Au6Sb3Te2Se (Cm)

This crystal was modelled from Au2SbTe (R3m) by replacing 33.3% of the Te by Se in an ordered pattern.

Method
The geometry is from PBEsol (420 eV cutoff) under symmetry constraints. Values from the machine-learned potential PET-OMAD-S and r2SCAN follow a separate relaxation.

Computing times, on virtual CPUs of a shared AMD EPYC server
Method | k-points | One run
PBEsol | 7×7×7 | 3 min on 2 CPUs
r2SCAN | 7×7×7 | 2.3 min on 2 CPUs
PET-OMAD-S | n/a | under 1 s on 1 CPU
One run is the wall time to compute the 12-atom cell from scratch, at fixed geometry with those k-points, plus any analysis of its bands, orbitals and charges, which differs between methods.

The density of states is a broadened average over interpolated bands, and can be 20% or more from the value at the Fermi level itself.

Structure
The crystal is monoclinic, Cm (No. 8), with a = 7.074 Å, b = 12.221 Å, c = 6.708 Å, β = 110.5°. Its sites are Sb 2a (0.805, 0, 0.427), 4b (0.321, 0.1623, 0.448); Se 2a (0.585, 0, 0.766); Te 4b (0.092, 0.1667, 0.780); Au 4b (0.325, 0.3385, 0.995), 2a (0.344, 0, 0.997), 4b (0.074, 0.3280, 0.225), 2a (0.078, 0, 0.222).

Stability
At 0 K, PBEsol finds no imaginary vibration at the zone centre. Its PBEsol energy of mixing from Au2SbTe and Au2SbSe in the R3m structure is +4 meV/atom.

Properties
Property | Method and value
Formation energy (eV/atom) | PBEsol gives −0.043, PET-OMAD-S gives −0.027, r2SCAN gives −0.022
Volume per atom (Å³) | PBEsol gives 22.63, PET-OMAD-S gives 22.69, r2SCAN gives 23.44
Bulk modulus (GPa) | PET-OMAD-S gives 85, r2SCAN gives 42
Density of states within 0.4 eV of E_F (states/eV per atom) | PBEsol gives 0.42, r2SCAN gives 0.40

It has no band gap in PBEsol. The hybrid HSE06 in a DFT program has no result, as it relaxes the crystal to another structure. The hybrid HSEsol in a DFT program has no result, as it relaxes the crystal to another structure.